Relaxed structures: Ta3AsP2

In Ta3AsP2, every Ta atom was replaced by Nb or Mo. Each began in the structure of Ta3AsP2, and the atoms and the lattice relaxed within its symmetry.

Ta3AsP2 (P-6m2), relaxed in LDA (GPAW):
{"group": "P-6m2", "cell": {"a": 3.292, "c": 10.032}, "sites": [["As", "1b", 0, 0, 0.5], ["P", "2g", 0, 0, 0.1635], ["Ta", "1e", "2/3", "1/3", 0], ["Ta", "2i", "2/3", "1/3", 0.325]]}

Ta3AsP2 (P-6m2), relaxed in r2SCAN+SOC (our DFT code):
{"group": "P-6m2", "cell": {"a": 3.342, "c": 10.094}, "sites": [["As", "1b", 0, 0, 0.5], ["P", "2g", 0, 0, 0.1636], ["Ta", "1e", "2/3", "1/3", 0], ["Ta", "2i", "2/3", "1/3", 0.325]]}

Ta3AsP2 (P-6m2), relaxed in mBEEF (VASP):
{"group": "P-6m2", "cell": {"a": 3.311, "c": 10.008}, "sites": [["As", "1b", 0, 0, 0.5], ["P", "2g", 0, 0, 0.1637], ["Ta", "1e", "2/3", "1/3", 0], ["Ta", "2i", "2/3", "1/3", 0.3254]]}

Nb3AsP2 (P-6m2), relaxed in PBEsol (our DFT code):
{"group": "P-6m2", "cell": {"a": 3.319, "c": 10.117}, "sites": [["As", "1b", 0, 0, 0.5], ["Nb", "1e", "2/3", "1/3", 0], ["Nb", "2i", "2/3", "1/3", 0.3252], ["P", "2g", 0, 0, 0.1634]]}

Nb3AsP2 (P-6m2), relaxed in LDA (GPAW):
{"group": "P-6m2", "cell": {"a": 3.299, "c": 10.043}, "sites": [["As", "1b", 0, 0, 0.5], ["Nb", "1e", "2/3", "1/3", 0], ["Nb", "2i", "2/3", "1/3", 0.3253], ["P", "2g", 0, 0, 0.1635]]}

Nb3AsP2 (P-6m2), relaxed in r2SCAN+SOC (our DFT code):
{"group": "P-6m2", "cell": {"a": 3.361, "c": 10.136}, "sites": [["As", "1b", 0, 0, 0.5], ["Nb", "1e", "2/3", "1/3", 0], ["Nb", "2i", "2/3", "1/3", 0.3254], ["P", "2g", 0, 0, 0.1637]]}

Nb3AsP2 (P-6m2), relaxed in mBEEF (VASP):
{"group": "P-6m2", "cell": {"a": 3.332, "c": 10.061}, "sites": [["As", "1b", 0, 0, 0.5], ["Nb", "1e", "2/3", "1/3", 0], ["Nb", "2i", "2/3", "1/3", 0.3259], ["P", "2g", 0, 0, 0.1638]]}

Nb3AsP2 (P-6m2), relaxed in HSE06 (our DFT code):
{"group": "P-6m2", "cell": {"a": 3.337, "c": 10.08}, "sites": [["As", "1b", 0, 0, 0.5], ["Nb", "1e", "2/3", "1/3", 0], ["Nb", "2i", "2/3", "1/3", 0.3254], ["P", "2g", 0, 0, 0.1636]]}

Mo3AsP2 (P-6m2), relaxed in PBEsol (our DFT code):
{"group": "P-6m2", "cell": {"a": 3.234, "c": 9.711}, "sites": [["As", "1b", 0, 0, 0.5], ["Mo", "1e", "2/3", "1/3", 0], ["Mo", "2i", "2/3", "1/3", 0.3236], ["P", "2g", 0, 0, 0.1626]]}

Mo3AsP2 (P-6m2), relaxed in LDA (GPAW):
{"group": "P-6m2", "cell": {"a": 3.22, "c": 9.644}, "sites": [["As", "1b", 0, 0, 0.5], ["Mo", "1e", "2/3", "1/3", 0], ["Mo", "2i", "2/3", "1/3", 0.3238], ["P", "2g", 0, 0, 0.1627]]}

Mo3AsP2 (P-6m2), relaxed in r2SCAN+SOC (our DFT code):
{"group": "P-6m2", "cell": {"a": 3.267, "c": 9.718}, "sites": [["As", "1b", 0, 0, 0.5], ["Mo", "1e", "2/3", "1/3", 0], ["Mo", "2i", "2/3", "1/3", 0.3242], ["P", "2g", 0, 0, 0.1628]]}

Mo3AsP2 (P-6m2), relaxed in mBEEF (VASP):
{"group": "P-6m2", "cell": {"a": 3.238, "c": 9.654}, "sites": [["As", "1b", 0, 0, 0.5], ["Mo", "1e", "2/3", "1/3", 0], ["Mo", "2i", "2/3", "1/3", 0.3252], ["P", "2g", 0, 0, 0.163]]}

Mo3AsP2 (P-6m2), relaxed in HSE06 (our DFT code):
{"group": "P-6m2", "cell": {"a": 3.234, "c": 9.676}, "sites": [["As", "1b", 0, 0, 0.5], ["Mo", "1e", "2/3", "1/3", 0], ["Mo", "2i", "2/3", "1/3", 0.3246], ["P", "2g", 0, 0, 0.1627]]}

Mo3AsP2 (P-6m2), held on the lattice of Ta3AsP2, relaxed in r2SCAN (our DFT code):
{"group": "P-6m2", "cell": {"a": 3.345, "c": 10.09}, "sites": [["As", "1b", 0, 0, 0.5], ["Mo", "1e", "2/3", "1/3", 0], ["Mo", "2i", "2/3", "1/3", 0.3229], ["P", "2g", 0, 0, 0.1626]]}

Mo3AsP2 (P-6m2), held on the lattice of Ta3AsP2, relaxed in PBEsol (our DFT code):
{"group": "P-6m2", "cell": {"a": 3.31, "c": 10.095}, "sites": [["As", "1b", 0, 0, 0.5], ["Mo", "1e", "2/3", "1/3", 0], ["Mo", "2i", "2/3", "1/3", 0.3223], ["P", "2g", 0, 0, 0.1622]]}

Mo3AsP2 (P-6m2), held on the lattice of Ta3AsP2, relaxed in LDA (GPAW):
{"group": "P-6m2", "cell": {"a": 3.293, "c": 10.031}, "sites": [["As", "1b", 0, 0, 0.5], ["Mo", "1e", "2/3", "1/3", 0], ["Mo", "2i", "2/3", "1/3", 0.3225], ["P", "2g", 0, 0, 0.1623]]}

Mo3AsP2 (P-6m2), held on the lattice of Ta3AsP2, relaxed in r2SCAN+SOC (our DFT code):
{"group": "P-6m2", "cell": {"a": 3.342, "c": 10.094}, "sites": [["As", "1b", 0, 0, 0.5], ["Mo", "1e", "2/3", "1/3", 0], ["Mo", "2i", "2/3", "1/3", 0.323], ["P", "2g", 0, 0, 0.1626]]}

Mo3AsP2 (P-6m2), held on the lattice of Ta3AsP2, relaxed in mBEEF (VASP):
{"group": "P-6m2", "cell": {"a": 3.311, "c": 10.008}, "sites": [["As", "1b", 0, 0, 0.5], ["Mo", "1e", "2/3", "1/3", 0], ["Mo", "2i", "2/3", "1/3", 0.324], ["P", "2g", 0, 0, 0.1627]]}

Mo3AsP2 (P-6m2), held on the lattice of Ta3AsP2, relaxed in HSE06 (our DFT code):
{"group": "P-6m2", "cell": {"a": 3.332, "c": 10.071}, "sites": [["As", "1b", 0, 0, 0.5], ["Mo", "1e", "2/3", "1/3", 0], ["Mo", "2i", "2/3", "1/3", 0.3238], ["P", "2g", 0, 0, 0.1625]]}
